Relaxed structures: In2Ga4PAs5

A uniaxial stress strained In2Ga4PAs5 along [001]. Positive strain is tensile. Indices refer to the conventional cell of the ordered crystal (Pmm2). The atoms and the rest of the lattice relaxed, so that the only stress is the imposed one.

In2Ga4PAs5 (Pmm2), relaxed in B3LYP (our DFT code):
{"group": "Pmm2", "cell": {"a": 4.149, "b": 12.436, "c": 5.888}, "sites": [["As", "1c", 0.5, 0, 0.7256], ["As", "2g", 0, 0.1768, 0.262], ["As", "2h", 0.5, 0.329, 0.7619], ["Ga", "2g", 0, 0.3369, 0.0035], ["Ga", "2h", 0.5, 0.1702, 0.5028], ["In", "1a", 0, 0, 0.0025], ["In", "1d", 0.5, 0.5, 0.4869], ["P", "1b", 0, 0.5, 0.2247]]}

In2Ga4PAs5 (Pmm2), relaxed in LDA (CP2K):
{"group": "Pmm2", "cell": {"a": 4.048, "b": 12.141, "c": 5.726}, "sites": [["As", "1c", 0.5, 0, 0.7241], ["As", "2g", 0, 0.1773, 0.2625], ["As", "2h", 0.5, 0.3286, 0.7626], ["Ga", "2g", 0, 0.337, 0.0031], ["Ga", "2h", 0.5, 0.1703, 0.5026], ["In", "1a", 0, 0, 0.0036], ["In", "1d", 0.5, 0.5, 0.4872], ["P", "1b", 0, 0.5, 0.2236]]}

In2Ga4PAs5 (Pmm2), -1.2% uniaxial strain along [001], relaxed in HSE06 (our DFT code):
{"group": "Pmm2", "cell": {"a": 4.103, "b": 12.304, "c": 5.732}, "sites": [["As", "1c", 0.5, 0, 0.7248], ["As", "2g", 0, 0.1771, 0.2622], ["As", "2h", 0.5, 0.3288, 0.7623], ["Ga", "2g", 0, 0.3369, 0.0031], ["Ga", "2h", 0.5, 0.1702, 0.5026], ["In", "1a", 0, 0, 0.0034], ["In", "1d", 0.5, 0.5, 0.4871], ["P", "1b", 0, 0.5, 0.2244]]}

In2Ga4PAs5 (Pmm2), -1.2% uniaxial strain along [001], relaxed in PBEsol (our DFT code):
{"group": "Pmm2", "cell": {"a": 4.091, "b": 12.268, "c": 5.694}, "sites": [["As", "1c", 0.5, 0, 0.7238], ["As", "2g", 0, 0.1774, 0.2625], ["As", "2h", 0.5, 0.3286, 0.7628], ["Ga", "2g", 0, 0.3371, 0.0031], ["Ga", "2h", 0.5, 0.1703, 0.5025], ["In", "1a", 0, 0, 0.0037], ["In", "1d", 0.5, 0.5, 0.487], ["P", "1b", 0, 0.5, 0.2237]]}

In2Ga4PAs5 (Pmm2), -1.2% uniaxial strain along [001], relaxed in r2SCAN (our DFT code):
{"group": "Pmm2", "cell": {"a": 4.098, "b": 12.292, "c": 5.714}, "sites": [["As", "1c", 0.5, 0, 0.7233], ["As", "2g", 0, 0.1774, 0.2628], ["As", "2h", 0.5, 0.3284, 0.7629], ["Ga", "2g", 0, 0.3368, 0.0032], ["Ga", "2h", 0.5, 0.1703, 0.5026], ["In", "1a", 0, 0, 0.0034], ["In", "1d", 0.5, 0.5, 0.4874], ["P", "1b", 0, 0.5, 0.223]]}

In2Ga4PAs5 (Pmm2), -1.2% uniaxial strain along [001], relaxed in LDA (CP2K):
{"group": "Pmm2", "cell": {"a": 4.064, "b": 12.19, "c": 5.657}, "sites": [["As", "1c", 0.5, 0, 0.7239], ["As", "2g", 0, 0.1774, 0.2625], ["As", "2h", 0.5, 0.3286, 0.7627], ["Ga", "2g", 0, 0.3371, 0.0031], ["Ga", "2h", 0.5, 0.1702, 0.5025], ["In", "1a", 0, 0, 0.0037], ["In", "1d", 0.5, 0.5, 0.4873], ["P", "1b", 0, 0.5, 0.2236]]}

In2Ga4PAs5 (Pmm2), -2.4% uniaxial strain along [001], relaxed in HSE06 (our DFT code):
{"group": "Pmm2", "cell": {"a": 4.119, "b": 12.353, "c": 5.662}, "sites": [["As", "1c", 0.5, 0, 0.7245], ["As", "2g", 0, 0.1771, 0.2622], ["As", "2h", 0.5, 0.3288, 0.7624], ["Ga", "2g", 0, 0.337, 0.0031], ["Ga", "2h", 0.5, 0.1702, 0.5025], ["In", "1a", 0, 0, 0.0035], ["In", "1d", 0.5, 0.5, 0.4871], ["P", "1b", 0, 0.5, 0.2244]]}

In2Ga4PAs5 (Pmm2), -2.4% uniaxial strain along [001], relaxed in PBEsol (our DFT code):
{"group": "Pmm2", "cell": {"a": 4.108, "b": 12.318, "c": 5.625}, "sites": [["As", "1c", 0.5, 0, 0.7235], ["As", "2g", 0, 0.1774, 0.2625], ["As", "2h", 0.5, 0.3286, 0.763], ["Ga", "2g", 0, 0.3372, 0.0031], ["Ga", "2h", 0.5, 0.1702, 0.5024], ["In", "1a", 0, 0, 0.0038], ["In", "1d", 0.5, 0.5, 0.4871], ["P", "1b", 0, 0.5, 0.2237]]}

In2Ga4PAs5 (Pmm2), -2.4% uniaxial strain along [001], relaxed in r2SCAN (our DFT code):
{"group": "Pmm2", "cell": {"a": 4.115, "b": 12.342, "c": 5.645}, "sites": [["As", "1c", 0.5, 0, 0.7231], ["As", "2g", 0, 0.1774, 0.2628], ["As", "2h", 0.5, 0.3283, 0.7631], ["Ga", "2g", 0, 0.3369, 0.0032], ["Ga", "2h", 0.5, 0.1702, 0.5025], ["In", "1a", 0, 0, 0.0035], ["In", "1d", 0.5, 0.5, 0.4874], ["P", "1b", 0, 0.5, 0.223]]}

In2Ga4PAs5 (Pmm2), -2.4% uniaxial strain along [001], relaxed in LDA (CP2K):
{"group": "Pmm2", "cell": {"a": 4.081, "b": 12.24, "c": 5.588}, "sites": [["As", "1c", 0.5, 0, 0.7236], ["As", "2g", 0, 0.1774, 0.2625], ["As", "2h", 0.5, 0.3285, 0.7628], ["Ga", "2g", 0, 0.3372, 0.0031], ["Ga", "2h", 0.5, 0.1701, 0.5024], ["In", "1a", 0, 0, 0.0039], ["In", "1d", 0.5, 0.5, 0.4873], ["P", "1b", 0, 0.5, 0.2236]]}

In2Ga4PAs5 (Pmm2), -3.6% uniaxial strain along [001], relaxed in HSE06 (our DFT code):
{"group": "Pmm2", "cell": {"a": 4.136, "b": 12.405, "c": 5.592}, "sites": [["As", "1c", 0.5, 0, 0.7242], ["As", "2g", 0, 0.1771, 0.2622], ["As", "2h", 0.5, 0.3287, 0.7625], ["Ga", "2g", 0, 0.3371, 0.0031], ["Ga", "2h", 0.5, 0.1701, 0.5024], ["In", "1a", 0, 0, 0.0037], ["In", "1d", 0.5, 0.5, 0.4872], ["P", "1b", 0, 0.5, 0.2244]]}

In2Ga4PAs5 (Pmm2), -3.6% uniaxial strain along [001], relaxed in PBEsol (our DFT code):
{"group": "Pmm2", "cell": {"a": 4.126, "b": 12.371, "c": 5.556}, "sites": [["As", "1c", 0.5, 0, 0.7231], ["As", "2g", 0, 0.1774, 0.2626], ["As", "2h", 0.5, 0.3286, 0.7631], ["Ga", "2g", 0, 0.3373, 0.0031], ["Ga", "2h", 0.5, 0.1702, 0.5023], ["In", "1a", 0, 0, 0.004], ["In", "1d", 0.5, 0.5, 0.4871], ["P", "1b", 0, 0.5, 0.2237]]}

In2Ga4PAs5 (Pmm2), -3.6% uniaxial strain along [001], relaxed in r2SCAN (our DFT code):
{"group": "Pmm2", "cell": {"a": 4.132, "b": 12.393, "c": 5.575}, "sites": [["As", "1c", 0.5, 0, 0.7228], ["As", "2g", 0, 0.1775, 0.2628], ["As", "2h", 0.5, 0.3283, 0.7632], ["Ga", "2g", 0, 0.337, 0.0032], ["Ga", "2h", 0.5, 0.1702, 0.5025], ["In", "1a", 0, 0, 0.0037], ["In", "1d", 0.5, 0.5, 0.4874], ["P", "1b", 0, 0.5, 0.2229]]}

In2Ga4PAs5 (Pmm2), -3.6% uniaxial strain along [001], relaxed in B3LYP (our DFT code):
{"group": "Pmm2", "cell": {"a": 4.196, "b": 12.577, "c": 5.675}, "sites": [["As", "1c", 0.5, 0, 0.7248], ["As", "2g", 0, 0.1769, 0.262], ["As", "2h", 0.5, 0.3289, 0.7622], ["Ga", "2g", 0, 0.3371, 0.0035], ["Ga", "2h", 0.5, 0.1701, 0.5026], ["In", "1a", 0, 0, 0.0027], ["In", "1d", 0.5, 0.5, 0.4871], ["P", "1b", 0, 0.5, 0.2247]]}

In2Ga4PAs5 (Pmm2), -3.6% uniaxial strain along [001], relaxed in LDA (CP2K):
{"group": "Pmm2", "cell": {"a": 4.099, "b": 12.292, "c": 5.519}, "sites": [["As", "1c", 0.5, 0, 0.7233], ["As", "2g", 0, 0.1774, 0.2626], ["As", "2h", 0.5, 0.3285, 0.763], ["Ga", "2g", 0, 0.3373, 0.0031], ["Ga", "2h", 0.5, 0.1701, 0.5023], ["In", "1a", 0, 0, 0.004], ["In", "1d", 0.5, 0.5, 0.4873], ["P", "1b", 0, 0.5, 0.2236]]}

In2Ga4PAs5 (Pmm2), -3.6% uniaxial strain along [001], other dimensions held, relaxed in HSE06 (our DFT code):
{"group": "Pmm2", "cell": {"a": 4.087, "b": 12.257, "c": 5.592}, "sites": [["As", "1c", 0.5, 0, 0.7241], ["As", "2g", 0, 0.1773, 0.2623], ["As", "2h", 0.5, 0.3286, 0.7626], ["Ga", "2g", 0, 0.3371, 0.0028], ["Ga", "2h", 0.5, 0.1701, 0.5023], ["In", "1a", 0, 0, 0.0042], ["In", "1d", 0.5, 0.5, 0.4874], ["P", "1b", 0, 0.5, 0.2242]]}

In2Ga4PAs5 (Pmm2), -3.6% uniaxial strain along [001], other dimensions held, relaxed in PBEsol (our DFT code):
{"group": "Pmm2", "cell": {"a": 4.075, "b": 12.219, "c": 5.556}, "sites": [["As", "1c", 0.5, 0, 0.723], ["As", "2g", 0, 0.1776, 0.2626], ["As", "2h", 0.5, 0.3284, 0.7632], ["Ga", "2g", 0, 0.3373, 0.0028], ["Ga", "2h", 0.5, 0.1702, 0.5022], ["In", "1a", 0, 0, 0.0046], ["In", "1d", 0.5, 0.5, 0.4874], ["P", "1b", 0, 0.5, 0.2235]]}

In2Ga4PAs5 (Pmm2), -3.6% uniaxial strain along [001], other dimensions held, relaxed in r2SCAN (our DFT code):
{"group": "Pmm2", "cell": {"a": 4.082, "b": 12.244, "c": 5.575}, "sites": [["As", "1c", 0.5, 0, 0.7227], ["As", "2g", 0, 0.1776, 0.2629], ["As", "2h", 0.5, 0.3282, 0.7633], ["Ga", "2g", 0, 0.337, 0.0029], ["Ga", "2h", 0.5, 0.1702, 0.5023], ["In", "1a", 0, 0, 0.0043], ["In", "1d", 0.5, 0.5, 0.4877], ["P", "1b", 0, 0.5, 0.2228]]}

In2Ga4PAs5 (Pmm2), -3.6% uniaxial strain along [001], other dimensions held, relaxed in LDA (CP2K):
{"group": "Pmm2", "cell": {"a": 4.048, "b": 12.141, "c": 5.519}, "sites": [["As", "1c", 0.5, 0, 0.7231], ["As", "2g", 0, 0.1776, 0.2626], ["As", "2h", 0.5, 0.3284, 0.7631], ["Ga", "2g", 0, 0.3372, 0.0028], ["Ga", "2h", 0.5, 0.1701, 0.5022], ["In", "1a", 0, 0, 0.0045], ["In", "1d", 0.5, 0.5, 0.4877], ["P", "1b", 0, 0.5, 0.2234]]}
